GeSi9 (Cm)

The starting structure is that of Si (Fd-3m), with 1/10 of the Si replaced by Ge in one ordered arrangement.

Structure relaxed by PBEsol in the program VASP. Also run on that structure: the hybrid HSE06@PBE (GPAW). Relaxed separately: the machine-learned potential PET-MAD-S 1.6.

Computing times, on virtual CPUs of a shared server
Method | k-points | One run
PBEsol (VASP) | 6×6×6 | not given
LAK (VASP) | 6×6×6 | not given
HSE06@PBE (GPAW) | 4×4×4 | 8.5 min on 2 CPUs
PET-MAD-S 1.6 | n/a | under 1 s on 1 CPU
One run is the wall time to compute the 10-atom cell from scratch, at fixed geometry with those k-points, plus any analysis of its bands, orbitals and charges, which differs between methods.

The HSE06@PBE k-mesh misses a band edge, which was reached by a step of 0.10 eV along the PBEsol bands. In PBEsol, the conduction edge lies off the points of symmetry and was only roughly located, which at times puts the electron mass 10% or more off.

The crystal is monoclinic (Cm). Its primitive cell in POSCAR format:
GeSi9
1.0
-3.8628 0 0
1.9314 -3.1504 5.565
1.9314 6.294 5.5614
Si Ge
9 1
Direct
0.8004 0.1517 0.4492
0.2007 0.1006 0.3008
0.6006 0.5503 0.6508
0.0008 0.4995 0.5022
0.3992 0.9527 0.8458
0.7995 0.901 0.698
0.1969 0.3445 0.0492
0.5993 0.2993 0.8993
0.0026 0.7506 0.2546
0.3999 0.6997 0.1001

At 0 K, PET-MAD-S 1.6 finds no imaginary vibration in a supercell of 40 atoms.

Property | Method and value
Band gap (eV) | PBEsol gives 0.44, HSE06@PBE gives 1.11
Formation energy (eV/atom) | PBEsol gives 0.005, PET-MAD-S 1.6 gives 0.000
Volume per atom (Å³) | PBEsol gives 20.30, PET-MAD-S 1.6 gives 20.40
Bulk modulus (GPa) | PET-MAD-S 1.6 gives 86
Harmonic-mean electron mass (m_e) | PBEsol gives 0.257

In PBEsol the gap is indirect; the valence edge is mainly Si p; the conduction edge is mainly Si s and Si p. The tight-binding model GFN1-xTB disagrees on the volume per atom, giving 22.21 Å³.